Computed properties of Fe6Co3Ni (Amm2)

This crystal was built from Fe3Co2 (Fmmm; itself made from Fe by substitution) by replacing 25% of the Co by Ni in an ordered pattern.

Structure relaxed by PBEsol in a DFT program. Relaxed separately: the machine-learned potential PET-OMat-S and r2SCAN.

Computing times, on virtual CPUs of a shared AMD EPYC server
Method | k-points | One run
PBEsol | 11×8×8 | 2.5 min on 2 CPUs
r2SCAN | 11×8×8 | 2 min on 2 CPUs
PET-OMat-S | n/a | under 1 s on 1 CPU
One run is the wall time to compute the 10-atom cell from scratch, at fixed geometry with those k-points, plus any analysis of its bands, orbitals and charges, which differs between methods.

Bulk Fe6Co3Ni was computed with parallel spins. At its relaxed geometry under PBEsol, the lower of two antiparallel starts ends about 50 meV per magnetic atom higher, and no other order was tried.

The crystal is orthorhombic (Amm2). Its primitive cell in extended XYZ format, in Å:
10
Lattice="-2.8201 0 0 0 3.9553 0 0 1.9777 -9.809" pbc="T T T"
Fe 0 3.955 -5.895
Fe -1.41 1.978 -5.89
Fe -1.41 3.955 -3.92
Fe 0 1.978 -3.896
Fe 0 1.978 -0.024
Fe -1.41 1.978 -9.799
Ni 0 3.955 -1.953
Co -1.41 1.978 -1.953
Co -1.41 3.955 -7.855
Co 0 1.978 -7.86

Property | Method and value
Formation energy (eV/atom) | PBEsol gives 0.028, PET-OMat-S gives 0.004, r2SCAN gives −0.079
Spin moment per atom (μB) | PBEsol gives 2.07, r2SCAN gives 2.27
Volume per atom (Å³) | PBEsol gives 10.94, PET-OMat-S gives 11.41, r2SCAN gives 11.40
Bulk modulus (GPa) | PBEsol gives 211, PET-OMat-S gives 169, r2SCAN gives 194

It has no band gap in PBEsol, and the states at the Fermi level are mainly Fe d and Co d.

At 0 K, PBEsol finds no imaginary vibration at the zone centre, though PET-OMat-S finds it unstable, with imaginary vibration in a supercell of 80 atoms (down to 93i cm⁻¹). In PBEsol it is unstable against its elements.